Relaxed structures: V3Mn3Sn2

In V3Mn3Sn2, a fraction x of the V atoms was replaced by Ta. Every composition used one cell of 8 atoms with 3 of these sites, and the atoms and the lattice relaxed.

Ta3Mn3Sn2 (P-6m2), spin-polarized, relaxed in PBEsol (VASP):
{"group": "P-6m2", "cell": {"a": 5.724, "c": 4.565}, "sites": [["Mn", "3j", 0.1488, 0.2977, 0], ["Sn", "1d", "1/3", "2/3", 0.5], ["Sn", "1e", "2/3", "1/3", 0], ["Ta", "3k", 0.3157, 0.1578, 0.5]]}
